Relaxed structures: CsLuO2

In CsLuO2, every Lu atom was replaced by Sc, La or Gd. Each began in the structure of CsLuO2, and the atoms and the lattice relaxed within its symmetry.

CsLuO2 (P63/mmc), relaxed in PBEsol (our DFT code):
{"group": "P6_3/mmc", "cell": {"a": 3.436, "c": 13.443}, "sites": [["Cs", "2c", "1/3", "2/3", 0.25], ["Lu", "2a", 0, 0, 0], ["O", "4f", "1/3", "2/3", 0.5821]]}

CsLuO2 (P63/mmc), relaxed in LDA (VASP):
{"group": "P6_3/mmc", "cell": {"a": 3.407, "c": 13.313}, "sites": [["Cs", "2c", "1/3", "2/3", 0.25], ["Lu", "2a", 0, 0, 0], ["O", "4f", "1/3", "2/3", 0.5823]]}

CsLuO2 (P63/mmc), relaxed in HSE06 (our DFT code):
{"group": "P6_3/mmc", "cell": {"a": 3.47, "c": 13.588}, "sites": [["Cs", "2c", "1/3", "2/3", 0.25], ["Lu", "2a", 0, 0, 0], ["O", "4f", "1/3", "2/3", 0.5814]]}

CsScO2 (P63/mmc), relaxed in LDA (VASP):
{"group": "P6_3/mmc", "cell": {"a": 3.28, "c": 13.126}, "sites": [["Cs", "2c", "1/3", "2/3", 0.25], ["O", "4f", "1/3", "2/3", 0.579], ["Sc", "2a", 0, 0, 0]]}

CsScO2 (P63/mmc), relaxed in r2SCAN (VASP):
{"group": "P6_3/mmc", "cell": {"a": 3.345, "c": 13.425}, "sites": [["Cs", "2c", "1/3", "2/3", 0.25], ["O", "4f", "1/3", "2/3", 0.5782], ["Sc", "2a", 0, 0, 0]]}

CsScO2 (P63/mmc), relaxed in HSE06 (our DFT code):
{"group": "P6_3/mmc", "cell": {"a": 3.326, "c": 13.375}, "sites": [["Cs", "2c", "1/3", "2/3", 0.25], ["O", "4f", "1/3", "2/3", 0.5781], ["Sc", "2a", 0, 0, 0]]}

CsLaO2 (P63/mmc), relaxed in PBEsol (our DFT code):
{"group": "P6_3/mmc", "cell": {"a": 3.736, "c": 13.563}, "sites": [["Cs", "2c", "1/3", "2/3", 0.25], ["La", "2a", 0, 0, 0], ["O", "4f", "1/3", "2/3", 0.5859]]}

CsGdO2 (P63/mmc), spin-polarized, relaxed in HSE06 (our DFT code):
{"group": "P6_3/mmc", "cell": {"a": 3.589, "c": 13.688}, "sites": [["Cs", "2c", "1/3", "2/3", 0.25], ["Gd", "2a", 0, 0, 0], ["O", "4f", "1/3", "2/3", 0.5833]]}

CsScO2 (P63/mmc), held on the lattice of CsLuO2, relaxed in PBEsol (our DFT code):
{"group": "P6_3/mmc", "cell": {"a": 3.436, "c": 13.443}, "sites": [["Cs", "2c", "1/3", "2/3", 0.25], ["O", "4f", "1/3", "2/3", 0.5764], ["Sc", "2a", 0, 0, 0]]}

CsScO2 (P63/mmc), held on the lattice of CsLuO2, relaxed in r2SCAN (VASP):
{"group": "P6_3/mmc", "cell": {"a": 3.473, "c": 13.627}, "sites": [["Cs", "2c", "1/3", "2/3", 0.25], ["O", "4f", "1/3", "2/3", 0.5758], ["Sc", "2a", 0, 0, 0]]}

CsScO2 (P63/mmc), held on the lattice of CsLuO2, relaxed in HSE06 (our DFT code):
{"group": "P6_3/mmc", "cell": {"a": 3.47, "c": 13.589}, "sites": [["Cs", "2c", "1/3", "2/3", 0.25], ["O", "4f", "1/3", "2/3", 0.5754], ["Sc", "2a", 0, 0, 0]]}
